PbHg3S2Te2 (R3m)

PbHg3S2Te2 was built from CdHg3S2Te2 (R3m; itself made from HgTe by substitution) by replacing Cd by Pb.

How was it computed?
r2SCAN: meta-GGA DFT (our DFT code), gave the structure
PBEsol: plane-wave DFT (our DFT code), relaxed for itself
PET-MAD-S 1.6: machine-learned potential, relaxed for itself
r2SCAN+rVV10: meta-GGA DFT (our DFT code), relaxed for itself

Computing times, on virtual CPUs of a shared AMD EPYC server
Method | k-points | One run
r2SCAN (our DFT code) | 6×6×6 | 98 s on 1 CPU
PBEsol (our DFT code) | 6×6×6 | 66 s on 1 CPU
r2SCAN+rVV10 (our DFT code) | 6×6×6 | 61 s on 1 CPU
HSE06 (VASP) | 3×3×3 | not given
HISS (our DFT code) | 4×4×4 | 2 min on 2 CPUs
PET-MAD-S 1.6 | n/a | under 1 s on 1 CPU
One run is the wall time to compute the 8-atom cell from scratch, at fixed geometry with those k-points, plus any analysis of its bands, orbitals and charges, which differs between methods. Semilocal runs correct the energies, forces and stresses of HISS (our DFT code) for a coarse k-mesh, and a single run's time leaves them out.

A machine-learned potential finds that this structure, once disturbed, distorts and gains at least 29 meV per atom. The formation energy's elemental references include the S8 molecule.

Where are the atoms?
The crystal is trigonal (R3m). Its primitive cell in extended XYZ format, in Å:
8
Lattice="2.187 3.788 0 -2.187 3.788 0 0 -2.5254 15.8521" pbc="T T T"
S 0 2.525 4.548
S 0 5.051 1.262
Pb 0 0 11.899
Te 0 5.051 13.574
Te 0 0 8.332
Hg 0 0 0.763
Hg 0 2.525 7.164
Hg 0 5.051 3.978

What is known of its stability?
At 0 K, r2SCAN finds a vibration that is very soft or unstable.

What does the calculation predict?
Property | r2SCAN | PBEsol | PET-MAD-S 1.6 | r2SCAN+rVV10
Formation energy (eV/atom) | −0.190 | −0.121 | −0.199 | −0.176
Volume per atom (Å³) | 32.83 | 31.73 | 32.75 | 32.09
Highest TO phonon at Γ (cm⁻¹) | 226 | 234 | 235 | n/a

It has no band gap in r2SCAN. It has none in HISS either. VdW-DF2 in the program VASP disagrees on the volume per atom, giving 37.27 Å³.